Relaxed structures: Hf2Si3C5

In Hf2Si3C5, every Hf atom was replaced by Ti, Zr or Nb. Each began in the structure of Hf2Si3C5, and the atoms and the lattice relaxed within its symmetry.

Hf2Si3C5 (I-4m2), unstable to distortion according to a learned potential, relaxed in PBEsol (VASP):
{"group": "I-4m2", "cell": {"a": 3.233, "c": 23.609}, "sites": [["C", "2b", 0, 0, 0.5], ["C", "4e", 0, 0, 0.1166], ["C", "4e", 0, 0, 0.2942], ["Hf", "4f", 0, 0.5, 0.0573], ["Si", "2c", 0, 0.5, 0.25], ["Si", "4f", 0, 0.5, 0.6603]]}

Ti2Si3C5 (I-4m2), relaxed in PBEsol (VASP):
{"group": "I-4m2", "cell": {"a": 3.149, "c": 22.874}, "sites": [["C", "2a", 0, 0, 0], ["C", "4e", 0, 0, 0.2032], ["C", "4e", 0, 0, 0.3906], ["Si", "2d", 0, 0.5, 0.75], ["Si", "4f", 0, 0.5, 0.1555], ["Ti", "4f", 0, 0.5, 0.5537]]}

Zr2Si3C5 (I-4m2), unstable to distortion according to a learned potential, relaxed in PBEsol (VASP):
{"group": "I-4m2", "cell": {"a": 3.237, "c": 23.837}, "sites": [["C", "2b", 0, 0, 0.5], ["C", "4e", 0, 0, 0.1183], ["C", "4e", 0, 0, 0.2937], ["Si", "2c", 0, 0.5, 0.25], ["Si", "4f", 0, 0.5, 0.6612], ["Zr", "4f", 0, 0.5, 0.058]]}

Nb2Si3C5 (I-4m2), relaxed in PBEsol (VASP):
{"group": "I-4m2", "cell": {"a": 3.186, "c": 23.186}, "sites": [["C", "2b", 0, 0, 0.5], ["C", "4e", 0, 0, 0.1129], ["C", "4e", 0, 0, 0.2957], ["Nb", "4f", 0, 0.5, 0.055], ["Si", "2c", 0, 0.5, 0.25], ["Si", "4f", 0, 0.5, 0.6575]]}

Ti2Si3C5 (I-4m2), held on the lattice of Hf2Si3C5, relaxed in r2SCAN (VASP):
{"group": "I-4m2", "cell": {"a": 3.242, "c": 23.623}, "sites": [["C", "2b", 0, 0, 0.5], ["C", "4e", 0, 0, 0.1097], ["C", "4e", 0, 0, 0.2966], ["Si", "2c", 0, 0.5, 0.25], ["Si", "4f", 0, 0.5, 0.6558], ["Ti", "4f", 0, 0.5, 0.0539]]}

Ti2Si3C5 (I-4m2), held on the lattice of Hf2Si3C5, relaxed in PBEsol (VASP):
{"group": "I-4m2", "cell": {"a": 3.233, "c": 23.609}, "sites": [["C", "2b", 0, 0, 0.5], ["C", "4e", 0, 0, 0.1091], ["C", "4e", 0, 0, 0.2968], ["Si", "2c", 0, 0.5, 0.25], ["Si", "4f", 0, 0.5, 0.6554], ["Ti", "4f", 0, 0.5, 0.0535]]}
